Relaxed structures: NbW3S5Te3

Biaxial strain was applied to NbW3S5Te3 in the (0001) plane. Positive strain is tensile. Indices refer to the conventional cell of the ordered crystal (P3m1). The atoms and the rest of the lattice relaxed, so that the only stress is the imposed one.

NbW3S5Te3 (P3m1), relaxed in rev-vdW-DF2 (VASP):
{"group": "P3m1", "cell": {"a": 3.334, "c": 25.88}, "sites": [["Nb", "1a", 0, 0, 0.8843], ["S", "1a", 0, 0, 0.1927], ["S", "1a", 0, 0, 0.5635], ["S", "1a", 0, 0, 0.6813], ["S", "1c", "2/3", "1/3", 0.307], ["S", "1c", "2/3", "1/3", 0.9427], ["Te", "1a", 0, 0, 0.0609], ["Te", "1c", "2/3", "1/3", 0.4389], ["Te", "1c", "2/3", "1/3", 0.8063], ["W", "1a", 0, 0, 0.3644], ["W", "1c", "2/3", "1/3", 0.1357], ["W", "1c", "2/3", "1/3", 0.6223]]}

NbW3S5Te3 (P3m1), -1.5% biaxial strain in the (0001) plane, relaxed in r2SCAN+D3(BJ) (VASP):
{"group": "P3m1", "cell": {"a": 3.285, "c": 26.055}, "sites": [["Nb", "1a", 0, 0, 0.8844], ["S", "1a", 0, 0, 0.1927], ["S", "1a", 0, 0, 0.5639], ["S", "1a", 0, 0, 0.6808], ["S", "1c", "2/3", "1/3", 0.307], ["S", "1c", "2/3", "1/3", 0.9426], ["Te", "1a", 0, 0, 0.0618], ["Te", "1c", "2/3", "1/3", 0.438], ["Te", "1c", "2/3", "1/3", 0.8066], ["W", "1a", 0, 0, 0.3641], ["W", "1c", "2/3", "1/3", 0.1359], ["W", "1c", "2/3", "1/3", 0.6223]]}

NbW3S5Te3 (P3m1), -1.5% biaxial strain in the (0001) plane, relaxed in rev-vdW-DF2 (VASP):
{"group": "P3m1", "cell": {"a": 3.284, "c": 26.066}, "sites": [["Nb", "1a", 0, 0, 0.8848], ["S", "1a", 0, 0, 0.1933], ["S", "1a", 0, 0, 0.563], ["S", "1a", 0, 0, 0.6812], ["S", "1c", "2/3", "1/3", 0.3066], ["S", "1c", "2/3", "1/3", 0.9437], ["Te", "1a", 0, 0, 0.0609], ["Te", "1c", "2/3", "1/3", 0.4391], ["Te", "1c", "2/3", "1/3", 0.8051], ["W", "1a", 0, 0, 0.3643], ["W", "1c", "2/3", "1/3", 0.136], ["W", "1c", "2/3", "1/3", 0.622]]}

NbW3S5Te3 (P3m1), +1.5% biaxial strain in the (0001) plane, relaxed in r2SCAN+D3(BJ) (VASP):
{"group": "P3m1", "cell": {"a": 3.385, "c": 25.757}, "sites": [["Nb", "1a", 0, 0, 0.8842], ["S", "1a", 0, 0, 0.1919], ["S", "1a", 0, 0, 0.5643], ["S", "1a", 0, 0, 0.6802], ["S", "1c", "2/3", "1/3", 0.3081], ["S", "1c", "2/3", "1/3", 0.9412], ["Te", "1a", 0, 0, 0.0625], ["Te", "1c", "2/3", "1/3", 0.4376], ["Te", "1c", "2/3", "1/3", 0.8076], ["W", "1a", 0, 0, 0.3644], ["W", "1c", "2/3", "1/3", 0.1359], ["W", "1c", "2/3", "1/3", 0.6222]]}

NbW3S5Te3 (P3m1), +1.5% biaxial strain in the (0001) plane, relaxed in rev-vdW-DF2 (VASP):
{"group": "P3m1", "cell": {"a": 3.384, "c": 25.725}, "sites": [["Nb", "1a", 0, 0, 0.8841], ["S", "1a", 0, 0, 0.1923], ["S", "1a", 0, 0, 0.5638], ["S", "1a", 0, 0, 0.681], ["S", "1c", "2/3", "1/3", 0.3077], ["S", "1c", "2/3", "1/3", 0.9418], ["Te", "1a", 0, 0, 0.0612], ["Te", "1c", "2/3", "1/3", 0.4388], ["Te", "1c", "2/3", "1/3", 0.8066], ["W", "1a", 0, 0, 0.3646], ["W", "1c", "2/3", "1/3", 0.1357], ["W", "1c", "2/3", "1/3", 0.6223]]}

NbW3S5Te3 (P3m1), +3% biaxial strain in the (0001) plane, relaxed in r2SCAN+D3(BJ) (VASP):
{"group": "P3m1", "cell": {"a": 3.435, "c": 25.628}, "sites": [["Nb", "1a", 0, 0, 0.8841], ["S", "1a", 0, 0, 0.1916], ["S", "1a", 0, 0, 0.5644], ["S", "1a", 0, 0, 0.6797], ["S", "1c", "2/3", "1/3", 0.3088], ["S", "1c", "2/3", "1/3", 0.9405], ["Te", "1a", 0, 0, 0.063], ["Te", "1c", "2/3", "1/3", 0.4374], ["Te", "1c", "2/3", "1/3", 0.8078], ["W", "1a", 0, 0, 0.3646], ["W", "1c", "2/3", "1/3", 0.1361], ["W", "1c", "2/3", "1/3", 0.622]]}

NbW3S5Te3 (P3m1), +3% biaxial strain in the (0001) plane, relaxed in rev-vdW-DF2 (VASP):
{"group": "P3m1", "cell": {"a": 3.434, "c": 25.59}, "sites": [["Nb", "1a", 0, 0, 0.884], ["S", "1a", 0, 0, 0.1921], ["S", "1a", 0, 0, 0.5639], ["S", "1a", 0, 0, 0.6805], ["S", "1c", "2/3", "1/3", 0.3084], ["S", "1c", "2/3", "1/3", 0.9411], ["Te", "1a", 0, 0, 0.0618], ["Te", "1c", "2/3", "1/3", 0.4387], ["Te", "1c", "2/3", "1/3", 0.8068], ["W", "1a", 0, 0, 0.3649], ["W", "1c", "2/3", "1/3", 0.1359], ["W", "1c", "2/3", "1/3", 0.6221]]}

NbW3S5Te3 (P3m1), +3% biaxial strain in the (0001) plane, other dimensions held, relaxed in r2SCAN+D3(BJ) (VASP):
{"group": "P3m1", "cell": {"a": 3.435, "c": 25.894}, "sites": [["Nb", "1a", 0, 0, 0.8844], ["S", "1a", 0, 0, 0.1908], ["S", "1a", 0, 0, 0.565], ["S", "1a", 0, 0, 0.6793], ["S", "1c", "2/3", "1/3", 0.3091], ["S", "1c", "2/3", "1/3", 0.9403], ["Te", "1a", 0, 0, 0.0634], ["Te", "1c", "2/3", "1/3", 0.4366], ["Te", "1c", "2/3", "1/3", 0.8088], ["W", "1a", 0, 0, 0.3645], ["W", "1c", "2/3", "1/3", 0.1357], ["W", "1c", "2/3", "1/3", 0.6221]]}

NbW3S5Te3 (P3m1), +3% biaxial strain in the (0001) plane, other dimensions held, relaxed in rev-vdW-DF2 (VASP):
{"group": "P3m1", "cell": {"a": 3.434, "c": 25.878}, "sites": [["Nb", "1a", 0, 0, 0.8844], ["S", "1a", 0, 0, 0.1913], ["S", "1a", 0, 0, 0.5645], ["S", "1a", 0, 0, 0.6799], ["S", "1c", "2/3", "1/3", 0.3087], ["S", "1c", "2/3", "1/3", 0.9409], ["Te", "1a", 0, 0, 0.0623], ["Te", "1c", "2/3", "1/3", 0.4377], ["Te", "1c", "2/3", "1/3", 0.808], ["W", "1a", 0, 0, 0.3646], ["W", "1c", "2/3", "1/3", 0.1356], ["W", "1c", "2/3", "1/3", 0.6221]]}
